Relaxed structures: SrTaO3

One point defect at a time was put into SrTaO3: Ta vacancy; Sr-on-Ta antisite. The perfect cell has 40 atoms. Its lattice was held, and the atoms relaxed.

A neutral Ta vacancy in SrTaO3 (Pm-3m), 40-atom cell, relaxed in r2SCAN:
{"group": "Pm-3m", "cell": {"a": 8.063}, "sites": [["O", "6e", 0, 0, 0.2503], ["O", "6f", 0.2365, 0.5, 0.5], ["O", "12h", 0, 0.2477, 0.5], ["Sr", "8g", 0.2703, 0.2703, 0.2703], ["Ta", "1a", 0, 0, 0], ["Ta", "3c", 0, 0.5, 0.5], ["Ta", "3d", 0, 0, 0.5]]}

A neutral Ta vacancy in SrTaO3 (Pm-3m), 40-atom cell, relaxed in PBEsol:
{"group": "Pm-3m", "cell": {"a": 8.035}, "sites": [["O", "6e", 0, 0, 0.2504], ["O", "6f", 0.238, 0.5, 0.5], ["O", "12h", 0, 0.248, 0.5], ["Sr", "8g", 0.2709, 0.2709, 0.2709], ["Ta", "1a", 0, 0, 0], ["Ta", "3c", 0, 0.5, 0.5], ["Ta", "3d", 0, 0, 0.5]]}

A neutral Sr-on-Ta antisite in SrTaO3 (Pm-3m), 40-atom cell, relaxed in r2SCAN:
{"group": "Pm-3m", "cell": {"a": 8.063}, "sites": [["O", "6e", 0, 0, 0.2491], ["O", "6f", 0.231, 0.5, 0.5], ["O", "12h", 0, 0.2475, 0.5], ["Sr", "1b", 0.5, 0.5, 0.5], ["Sr", "8g", 0.2509, 0.2509, 0.2509], ["Ta", "1a", 0, 0, 0], ["Ta", "3c", 0, 0.5, 0.5], ["Ta", "3d", 0, 0, 0.5]]}

A neutral Sr-on-Ta antisite in SrTaO3 (Pm-3m), 40-atom cell, relaxed in PBEsol:
{"group": "Pm-3m", "cell": {"a": 8.035}, "sites": [["O", "6e", 0, 0, 0.2495], ["O", "6f", 0.2323, 0.5, 0.5], ["O", "12h", 0, 0.2482, 0.5], ["Sr", "1b", 0.5, 0.5, 0.5], ["Sr", "8g", 0.2521, 0.2521, 0.2521], ["Ta", "1a", 0, 0, 0], ["Ta", "3c", 0, 0.5, 0.5], ["Ta", "3d", 0, 0, 0.5]]}
